Relaxed structures: InS

A uniaxial stress strained InS along [001]. Positive strain is tensile. The atoms and the rest of the lattice relaxed, so that the only stress is the imposed one.

InS (Pnnm), +0.5% uniaxial strain along [001], relaxed in HSE06 (VASP):
{"group": "Pnnm", "cell": {"a": 4.876, "b": 10.552, "c": 3.974}, "sites": [["In", "4g", 0.1225, 0.1202, 0], ["S", "4g", 0.0615, 0.6571, 0]]}

InS (Pnnm), +0.5% uniaxial strain along [001], relaxed in PBEsol (GPAW) (doubtful: it relaxed to a cell whose proportions differ from the given one's by over 8%):
{"group": "Pnnm", "cell": {"a": 4.333, "b": 10.683, "c": 3.961}, "sites": [["In", "4g", 0.1189, 0.12, 0], ["S", "4g", 0.009, 0.6505, 0]]}

InS (Pnnm), +0.5% uniaxial strain along [001], relaxed in r2SCAN (VASP):
{"group": "Pnnm", "cell": {"a": 4.681, "b": 10.673, "c": 3.983}, "sites": [["In", "4g", 0.1233, 0.1195, 0], ["S", "4g", 0.0423, 0.6554, 0]]}

InS (Pnnm), +1% uniaxial strain along [001], relaxed in HSE06 (VASP):
{"group": "Pnnm", "cell": {"a": 4.866, "b": 10.556, "c": 3.994}, "sites": [["In", "4g", 0.1218, 0.1204, 0], ["S", "4g", 0.0632, 0.6572, 0]]}

InS (Pnnm), +1% uniaxial strain along [001], relaxed in PBEsol (GPAW) (doubtful: it relaxed to a cell whose proportions differ from the given one's by over 8%):
{"group": "Pnnm", "cell": {"a": 4.314, "b": 10.686, "c": 3.981}, "sites": [["In", "4g", 0.1185, 0.1202, 0], ["S", "4g", 0.0093, 0.6505, 0]]}

InS (Pnnm), +1% uniaxial strain along [001], relaxed in r2SCAN (VASP):
{"group": "Pnnm", "cell": {"a": 4.662, "b": 10.678, "c": 4.003}, "sites": [["In", "4g", 0.123, 0.1197, 0], ["S", "4g", 0.0428, 0.6554, 0]]}

InS (Pnnm), +1.5% uniaxial strain along [001], relaxed in HSE06 (VASP):
{"group": "Pnnm", "cell": {"a": 4.836, "b": 10.563, "c": 4.014}, "sites": [["In", "4g", 0.1219, 0.1204, 0], ["S", "4g", 0.0625, 0.6571, 0]]}

InS (Pnnm), +1.5% uniaxial strain along [001], relaxed in PBEsol (GPAW) (doubtful: it relaxed to a cell whose proportions differ from the given one's by over 8%):
{"group": "Pnnm", "cell": {"a": 4.296, "b": 10.689, "c": 4.001}, "sites": [["In", "4g", 0.1181, 0.1203, 0], ["S", "4g", 0.0095, 0.6504, 0]]}

InS (Pnnm), +1.5% uniaxial strain along [001], relaxed in r2SCAN (VASP):
{"group": "Pnnm", "cell": {"a": 4.638, "b": 10.685, "c": 4.023}, "sites": [["In", "4g", 0.1224, 0.1198, 0], ["S", "4g", 0.043, 0.6553, 0]]}

InS (Pnnm), +1.5% uniaxial strain along [001], other dimensions held, relaxed in HSE06 (VASP) (doubtful: a control may not isolate what it is meant to, or may not be quite as described):
{"group": "Pnnm", "cell": {"a": 4.947, "b": 10.539, "c": 4.014}, "sites": [["In", "4g", 0.1192, 0.1209, 0], ["S", "4g", 0.0737, 0.6582, 0]]}

InS (Pnnm), +1.5% uniaxial strain along [001], other dimensions held, relaxed in PBEsol (GPAW) (doubtful: it relaxed to a cell whose proportions differ from the given one's by over 8%):
{"group": "Pnnm", "cell": {"a": 4.353, "b": 10.679, "c": 4.001}, "sites": [["In", "4g", 0.1198, 0.1202, 0], ["S", "4g", 0.0143, 0.651, 0]]}

InS (Pnnm), +1.5% uniaxial strain along [001], other dimensions held, relaxed in r2SCAN (VASP):
{"group": "Pnnm", "cell": {"a": 4.702, "b": 10.667, "c": 4.023}, "sites": [["In", "4g", 0.1223, 0.1199, 0], ["S", "4g", 0.0485, 0.6559, 0]]}
